Relaxed structures: TaRu6Ga5

Films of TaRu6Ga5 with (010) faces were cut to different thicknesses. Each has the bulk's composition, and bare surfaces. Indices refer to the conventional cell of the ordered crystal (Cmmm). On the cubic axes of the simpler crystal in which Ga and Ta aren't told apart, (010) is of the type {110}. The in-plane lattice was held at the bulk's, and all atoms relaxed.

TaRu6Ga5 (Cmmm), relaxed in PBEsol (GPAW):
{"group": "Cmmm", "cell": {"a": 4.279, "b": 12.769, "c": 6.034}, "sites": [["Ga", "2d", 0, 0, 0.5], ["Ga", "4i", 0, 0.3366, 0], ["Ga", "4j", 0, 0.3351, 0.5], ["Ru", "4l", 0, 0.5, 0.2579], ["Ru", "8n", 0, 0.1703, 0.2518], ["Ta", "2a", 0, 0, 0]]}

The (010) surface of TaRu6Ga5 (Cmmm), 6.4 Å film, relaxed in r2SCAN (VASP):
12
Lattice="6.0563 0 0 0 4.2919 0 0 0 17.3491" pbc="T T F"
Ga 0 0 6.507
Ga 3.028 0 6.497
Ru 1.549 2.146 6.583
Ru 4.507 2.146 6.583
Ru 1.544 0 8.675
Ru 4.513 0 8.675
Ta 0 2.146 8.675
Ga 3.028 2.146 8.675
Ga 0 0 10.842
Ru 1.549 2.146 10.766
Ru 4.507 2.146 10.766
Ga 3.028 0 10.852

The (010) surface of TaRu6Ga5 (Cmmm), 6.4 Å film, relaxed in PBEsol (GPAW):
12
Lattice="6.0335 0 0 0 4.2794 0 0 0 17.3491" pbc="T T F"
Ga 0 0 6.494
Ga 3.017 0 6.481
Ru 1.545 2.14 6.597
Ru 4.489 2.14 6.597
Ru 1.539 0 8.675
Ru 4.495 0 8.675
Ta 0 2.14 8.675
Ga 3.017 2.14 8.675
Ru 1.545 2.14 10.752
Ru 4.489 2.14 10.752
Ga 0 0 10.855
Ga 3.017 0 10.868

The (010) surface of TaRu6Ga5 (Cmmm), 12.8 Å film, relaxed in r2SCAN (VASP):
24
Lattice="6.0563 0 0 0 4.2919 0 0 0 23.7358" pbc="T T F"
Ga 0 0 6.507
Ga 3.028 0 6.49
Ru 1.536 2.146 6.571
Ru 4.52 2.146 6.571
Ta 0 2.146 8.648
Ru 1.555 0 8.681
Ru 4.501 0 8.681
Ga 3.028 2.146 8.678
Ga 0 0 10.756
Ga 3.028 0 10.776
Ru 1.526 2.146 10.854
Ru 4.53 2.146 10.854
Ru 1.526 0 12.882
Ru 4.53 0 12.882
Ga 0 2.146 12.98
Ga 3.028 2.146 12.96
Ta 0 0 15.088
Ga 3.028 0 15.058
Ru 1.555 2.146 15.054
Ru 4.501 2.146 15.054
Ru 1.536 0 17.165
Ru 4.52 0 17.165
Ga 0 2.146 17.228
Ga 3.028 2.146 17.245

The (010) surface of TaRu6Ga5 (Cmmm), 12.8 Å film, relaxed in PBEsol (GPAW):
24
Lattice="6.0335 0 0 0 4.2794 0 0 0 23.7358" pbc="T T F"
Ga 0 0 6.494
Ga 3.017 0 6.471
Ru 1.535 2.14 6.592
Ru 4.499 2.14 6.592
Ru 1.551 0 8.679
Ru 4.482 0 8.679
Ta 0 2.14 8.651
Ga 3.017 2.14 8.693
Ga 0 0 10.748
Ga 3.017 0 10.777
Ru 1.518 2.14 10.86
Ru 4.516 2.14 10.86
Ru 1.518 0 12.876
Ru 4.516 0 12.876
Ga 0 2.14 12.988
Ga 3.017 2.14 12.959
Ga 3.017 0 15.043
Ta 0 0 15.085
Ru 1.551 2.14 15.056
Ru 4.482 2.14 15.056
Ru 1.535 0 17.144
Ru 4.499 0 17.144
Ga 0 2.14 17.242
Ga 3.017 2.14 17.264

The (010) surface of TaRu6Ga5 (Cmmm), 19.2 Å film, relaxed in r2SCAN (VASP):
36
Lattice="6.0563 0 0 0 4.2919 0 0 0 30.1225" pbc="T T F"
Ga 0 0 6.504
Ga 3.028 0 6.49
Ru 1.537 2.146 6.565
Ru 4.52 2.146 6.565
Ta 0 2.146 8.641
Ru 1.553 0 8.676
Ru 4.504 0 8.676
Ga 3.028 2.146 8.678
Ga 0 0 10.757
Ga 3.028 0 10.767
Ru 1.521 2.146 10.849
Ru 4.535 2.146 10.849
Ru 1.528 0 12.882
Ru 4.528 0 12.882
Ga 3.028 2.146 12.949
Ga 0 2.146 12.976
Ta 0 0 15.061
Ga 3.028 0 15.061
Ru 1.563 2.146 15.061
Ru 4.493 2.146 15.061
Ga 0 2.146 17.147
Ru 1.528 0 17.241
Ru 4.528 0 17.241
Ga 3.028 2.146 17.174
Ru 1.521 2.146 19.273
Ru 4.535 2.146 19.273
Ga 0 0 19.365
Ga 3.028 0 19.355
Ru 1.553 0 21.446
Ru 4.504 0 21.446
Ga 3.028 2.146 21.444
Ta 0 2.146 21.481
Ga 0 0 23.618
Ga 3.028 0 23.632
Ru 1.537 2.146 23.558
Ru 4.52 2.146 23.558

The (010) surface of TaRu6Ga5 (Cmmm), 19.2 Å film, relaxed in PBEsol (GPAW):
36
Lattice="6.0335 0 0 0 4.2794 0 0 0 30.1225" pbc="T T F"
Ga 0 0 6.495
Ga 3.017 0 6.474
Ru 1.536 2.14 6.587
Ru 4.497 2.14 6.587
Ta 0 2.14 8.647
Ru 1.549 0 8.679
Ru 4.485 0 8.679
Ga 3.017 2.14 8.691
Ga 0 0 10.756
Ga 3.017 0 10.771
Ru 1.515 2.14 10.854
Ru 4.519 2.14 10.854
Ru 1.522 0 12.883
Ru 4.511 0 12.883
Ga 3.017 2.14 12.947
Ga 0 2.14 12.981
Ta 0 0 15.061
Ga 3.017 0 15.061
Ru 1.56 2.14 15.061
Ru 4.474 2.14 15.061
Ga 0 2.14 17.141
Ru 1.522 0 17.24
Ru 4.511 0 17.24
Ga 3.017 2.14 17.176
Ru 1.515 2.14 19.269
Ru 4.519 2.14 19.269
Ga 0 0 19.366
Ga 3.017 0 19.351
Ru 1.549 0 21.443
Ru 4.485 0 21.443
Ga 3.017 2.14 21.431
Ta 0 2.14 21.476
Ru 1.536 2.14 23.535
Ru 4.497 2.14 23.535
Ga 0 0 23.628
Ga 3.017 0 23.648
